Relaxed structures: Ge3SSeTe

Films of Ge3SSeTe with (11-20) faces were cut to different thicknesses. Each has the bulk's composition, and bare surfaces. The in-plane lattice was held at the bulk's, and all atoms relaxed.

The (11-20) surface of Ge3SSeTe (P3m1), 4.0 Å film, relaxed in PBEsol (GPAW):
12
Lattice="9.6421 0 0 0 6.8658 0 0 0 14.9849" pbc="T T F"
Te 4.705 3.45 6.313
Ge 0.095 3.272 6.625
Ge 3.183 5.781 6.627
Se 8.073 5.784 6.607
Ge 6.523 1.034 6.842
S 1.527 1.275 6.971
S 1.527 4.708 8.014
Ge 6.523 4.467 8.143
Ge 3.183 2.348 8.358
Se 8.073 2.352 8.378
Ge 0.095 6.705 8.36
Te 4.705 0.017 8.672

The (11-20) surface of Ge3SSeTe (P3m1), 6.0 Å film, relaxed in PBEsol (GPAW):
18
Lattice="9.6421 0 0 0 6.8658 0 0 0 16.9699" pbc="T T F"
Te 4.883 3.344 6.425
Ge 6.434 1.317 6.6
Se 8.187 5.53 6.594
Ge 2.82 5.928 6.605
S 1.653 0.956 6.74
Ge 0.003 3.677 6.692
Ge 3.143 2.229 8.485
Se 8.167 2.243 8.485
Ge 6.566 4.488 8.485
S 1.597 4.597 8.485
Ge 0.055 6.816 8.485
Te 4.828 6.781 8.485
S 1.653 0.956 10.23
Ge 0.003 3.677 10.278
Ge 6.434 1.317 10.37
Se 8.187 5.53 10.376
Ge 2.82 5.928 10.365
Te 4.883 3.344 10.545
